Relaxed structures: CdHgSSe

One point defect at a time was put into strained CdHgSSe: S vacancy; Hg-on-Se antisite. The perfect cell has 28 atoms. Its lattice was held, and the atoms relaxed.

A neutral S vacancy in CdHgSSe (R3m), under -3% of biaxial strain in the (0001) plane (on the ordered crystal's own axes), 28-atom cell, relaxed in PBEsol (VASP):
{"group": "R3", "cell": {"a": 10.874, "c": 21.301}, "sites": [["Cd", "3a", 0, 0, 0.8157], ["Cd", "9b", 0.0522, 0.2333, 0.4421], ["Cd", "9b", 0.1369, 0.7133, 0.7769], ["Hg", "3a", 0, 0, 0.2806], ["Hg", "9b", 0.0704, 0.2529, 0.9592], ["Hg", "9b", 0.1707, 0.1387, 0.6225], ["S", "9b", 0.0692, 0.2523, 0.3244], ["S", "9b", 0.1415, 0.7325, 0.6585], ["Se", "3a", 0, 0, 0.1563], ["Se", "9b", 0.0471, 0.2503, 0.8319], ["Se", "9b", 0.1476, 0.7188, 0.1629]]}

A neutral Hg-on-Se antisite in CdHgSSe (R3m), under -3% of biaxial strain in the (0001) plane (on the ordered crystal's own axes), 28-atom cell, relaxed in PBEsol (VASP):
{"group": "R3", "cell": {"a": 10.874, "c": 21.301}, "sites": [["Cd", "3a", 0, 0, 0.4912], ["Cd", "9b", 0.0688, 0.2526, 0.1732], ["Cd", "9b", 0.178, 0.7009, 0.4801], ["Hg", "3a", 0, 0, 0.0367], ["Hg", "3a", 0, 0, 0.9128], ["Hg", "9b", 0.058, 0.2472, 0.6608], ["Hg", "9b", 0.1484, 0.7279, 0.9991], ["S", "3a", 0, 0, 0.3723], ["S", "9b", 0.0453, 0.2493, 0.0545], ["S", "9b", 0.1463, 0.722, 0.3657], ["Se", "9b", 0.0772, 0.2553, 0.5378], ["Se", "9b", 0.1401, 0.7369, 0.8744]]}
